Relaxed structures: ScIn2AlN4

Hydrostatic pressure was applied to ScIn2AlN4. The atoms and the lattice relaxed at each pressure.

ScIn2AlN4 (Amm2), relaxed in PBEsol (VASP):
{"group": "Amm2", "cell": {"a": 3.393, "b": 6.871, "c": 9.469}, "sites": [["Al", "2a", 0, 0, 0.0017], ["In", "4e", 0.5, 0.2498, 0.2499], ["N", "2b", 0.5, 0, 0.3817], ["N", "2b", 0.5, 0, 0.8937], ["N", "4d", 0, 0.2343, 0.1105], ["Sc", "2a", 0, 0, 0.5019]]}

ScIn2AlN4 (Amm2), at 4 GPa, relaxed in r2SCAN (VASP):
{"group": "Amm2", "cell": {"a": 3.372, "b": 6.838, "c": 9.425}, "sites": [["Al", "2a", 0, 0, 0.0016], ["In", "4e", 0.5, 0.2499, 0.25], ["N", "2b", 0.5, 0, 0.3812], ["N", "2b", 0.5, 0, 0.8941], ["N", "4d", 0, 0.2327, 0.1104], ["Sc", "2a", 0, 0, 0.5023]]}

ScIn2AlN4 (Amm2), at 4 GPa, relaxed in PBEsol (VASP):
{"group": "Amm2", "cell": {"a": 3.365, "b": 6.829, "c": 9.365}, "sites": [["Al", "2a", 0, 0, 0.0013], ["In", "4e", 0.5, 0.25, 0.7501], ["N", "2b", 0.5, 0, 0.3817], ["N", "2b", 0.5, 0, 0.8937], ["N", "4d", 0, 0.2338, 0.1103], ["Sc", "2a", 0, 0, 0.5025]]}

ScIn2AlN4 (Amm2), at 8 GPa, relaxed in r2SCAN (VASP):
{"group": "Amm2", "cell": {"a": 3.348, "b": 6.802, "c": 9.33}, "sites": [["Al", "2a", 0, 0, 0.0013], ["In", "4e", 0.5, 0.25, 0.7501], ["N", "2b", 0.5, 0, 0.3813], ["N", "2b", 0.5, 0, 0.894], ["N", "4d", 0, 0.2323, 0.1102], ["Sc", "2a", 0, 0, 0.503]]}

ScIn2AlN4 (Amm2), at 8 GPa, relaxed in PBEsol (VASP):
{"group": "Amm2", "cell": {"a": 3.342, "b": 6.796, "c": 9.26}, "sites": [["Al", "2a", 0, 0, 0.001], ["In", "4e", 0.5, 0.2498, 0.7502], ["N", "2b", 0.5, 0, 0.3817], ["N", "2b", 0.5, 0, 0.8936], ["N", "4d", 0, 0.2333, 0.11], ["Sc", "2a", 0, 0, 0.5032]]}

ScIn2AlN4 (Amm2), at 12 GPa, relaxed in r2SCAN (VASP):
{"group": "Amm2", "cell": {"a": 3.327, "b": 6.774, "c": 9.234}, "sites": [["Al", "2a", 0, 0, 0.0008], ["In", "4e", 0.5, 0.25, 0.7502], ["N", "2b", 0.5, 0, 0.3814], ["N", "2b", 0.5, 0, 0.8938], ["N", "4d", 0, 0.2318, 0.1099], ["Sc", "2a", 0, 0, 0.5037]]}

ScIn2AlN4 (Amm2), at 12 GPa, relaxed in PBEsol (VASP):
{"group": "Amm2", "cell": {"a": 3.321, "b": 6.773, "c": 9.151}, "sites": [["Al", "2a", 0, 0, 0.0005], ["In", "4e", 0.5, 0.2499, 0.7504], ["N", "2b", 0.5, 0, 0.3819], ["N", "2b", 0.5, 0, 0.8934], ["N", "4d", 0, 0.2328, 0.1097], ["Sc", "2a", 0, 0, 0.5041]]}
